Relaxed structures: Ba2AuSb

One point defect at a time was put into Ba2AuSb: Au vacancy; Sb interstitial. The perfect cell has 32 atoms. Its lattice was held, and the atoms relaxed.

Ba2AuSb (P4/mmm), relaxed in PBEsol:
{"group": "P4/mmm", "cell": {"a": 5.685, "c": 4.132}, "sites": [["Au", "1a", 0, 0, 0], ["Ba", "2e", 0, 0.5, 0.5], ["Sb", "1c", 0.5, 0.5, 0]]}

A neutral Au vacancy in Ba2AuSb (P4/mmm), 32-atom cell, relaxed in PBEsol:
{"group": "I4/mmm", "cell": {"a": 11.371, "c": 16.528}, "sites": [["Au", "2b", 0, 0, 0.5], ["Au", "4c", 0, 0.5, 0], ["Au", "4d", 0, 0.5, 0.25], ["Au", "4e", 0, 0, 0.242], ["Ba", "16n", 0, 0.2492, 0.3767], ["Ba", "16n", 0, 0.2588, 0.129], ["Sb", "8f", 0.25, 0.25, 0.25], ["Sb", "8h", 0.2446, 0.2446, 0]]}

A neutral Au vacancy in Ba2AuSb (P4/mmm), 32-atom cell, relaxed in r2SCAN:
{"group": "I4/mmm", "cell": {"a": 11.606, "c": 16.835}, "sites": [["Au", "2b", 0, 0, 0.5], ["Au", "4c", 0, 0.5, 0], ["Au", "4d", 0, 0.5, 0.25], ["Au", "4e", 0, 0, 0.2347], ["Ba", "16n", 0, 0.2499, 0.3767], ["Ba", "16n", 0, 0.2582, 0.129], ["Sb", "8f", 0.25, 0.25, 0.25], ["Sb", "8h", 0.2442, 0.2442, 0]]}

A neutral Sb interstitial in Ba2AuSb (P4/mmm), 32-atom cell, relaxed in PBEsol:
{"group": "Fmm2", "cell": {"a": 16.081, "b": 16.528, "c": 16.081}, "sites": [["Au", "8c", 0, 0.1401, 0.8767], ["Au", "8c", 0, 0.1598, 0.3966], ["Au", "16e", 0.2327, 0.1376, 0.6309], ["Ba", "8d", 0.113, 0, 0.7445], ["Ba", "8d", 0.1186, 0, 0.9777], ["Ba", "8d", 0.1361, 0, 0.4978], ["Ba", "8d", 0.15, 0, 0.2161], ["Ba", "16e", 0.1176, 0.2432, 0.2497], ["Ba", "16e", 0.1343, 0.2427, 0.0009], ["Sb", "4a", 0, 0, 0.3463], ["Sb", "8c", 0, 0.1174, 0.1124], ["Sb", "8c", 0, 0.1303, 0.6112], ["Sb", "16e", 0.2471, 0.1243, 0.8612]]}
